NaYZn6P5 (I4mm)

The starting structure is that of Sr2Cu6P5 (I4/mmm), with Cu replaced by Zn and Sr replaced by equal parts of Na and Y in one ordered arrangement.

Structure relaxed by PBE in the program VASP. Relaxed separately: the machine-learned potential SevenNet-0.

Computing times, on virtual CPUs of a shared server
Method | k-points | One run
PBE (VASP) | 8×8×8 | 3.1 min on 6 CPUs
SevenNet-0 | n/a | under 1 s on 1 CPU
One run is the wall time to compute the 13-atom cell from scratch, at fixed geometry with those k-points, plus any analysis of its bands, orbitals and charges, which differs between methods.

A machine-learned potential finds that this structure, once disturbed, distorts and gains at least 55 meV per atom. The density of states is a broadened average over interpolated bands, and can be 20% or more from the value at the Fermi level itself. The formation energy's elemental references include orthorhombic P.

Property | Method and value
Formation energy (eV/atom) | PBE gives −0.307, SevenNet-0 gives −0.356
Volume per atom (Å³) | PBE gives 18.76, SevenNet-0 gives 19.22
Density of states within 0.4 eV of E_F (states/eV per atom) | PBE gives 0.22

It has no band gap in PBE.

At 0 K, SevenNet-0 finds it unstable, with imaginary vibration at the zone centre (down to 56i cm⁻¹).

data_NaYZn6P5
_symmetry_space_group_name_H-M 'I4mm'
_symmetry_Int_Tables_number 107
_cell_length_a 3.889
_cell_length_b 3.889
_cell_length_c 32.249
_cell_angle_alpha 90
_cell_angle_beta 90
_cell_angle_gamma 90
loop_
_atom_site_label
_atom_site_fract_x
_atom_site_fract_y
_atom_site_fract_z
Na1 0 0 0.6554
P1 0 0 0.4965
P2 0 0 0.0929
P3 0 0 0.8982
P4 0 0 0.2077
P5 0 0 0.8052
Zn1 0 0.5 0.0503
Zn2 0 0.5 0.4465
Zn3 0 0.5 0.2521
Y1 0 0 0.3464